Relaxed structures: Ta6SnPb

In Ta6SnPb, one Pb atom in 4 was replaced by Ga, Ge or In. All runs used one cell of 32 atoms, in which the atoms and the lattice relaxed.

Ga substituting for Pb in Ta6SnPb (Pm-3), 1 in 4, relaxed in PBEsol (GPAW):
{"group": "Im-3", "cell": {"a": 10.535}, "sites": [["Ga", "2a", 0, 0, 0], ["Pb", "6b", 0, 0, 0.5], ["Sn", "8c", 0.25, 0.25, 0.25], ["Ta", "24g", 0, 0.1245, 0.2415], ["Ta", "24g", 0, 0.3741, 0.2503]]}

Ge substituting for Pb in Ta6SnPb (Pm-3), 1 in 4, relaxed in PBEsol (GPAW):
{"group": "Im-3", "cell": {"a": 10.529}, "sites": [["Ge", "2a", 0, 0, 0], ["Pb", "6b", 0, 0, 0.5], ["Sn", "8c", 0.25, 0.25, 0.25], ["Ta", "24g", 0, 0.1246, 0.2409], ["Ta", "24g", 0, 0.3743, 0.2505]]}

In substituting for Pb in Ta6SnPb (Pm-3), 1 in 4, relaxed in PBEsol (GPAW):
{"group": "Im-3", "cell": {"a": 10.561}, "sites": [["In", "2a", 0, 0, 0], ["Pb", "6b", 0, 0, 0.5], ["Sn", "8c", 0.25, 0.25, 0.25], ["Ta", "24g", 0, 0.1253, 0.2478], ["Ta", "24g", 0, 0.3739, 0.2497]]}
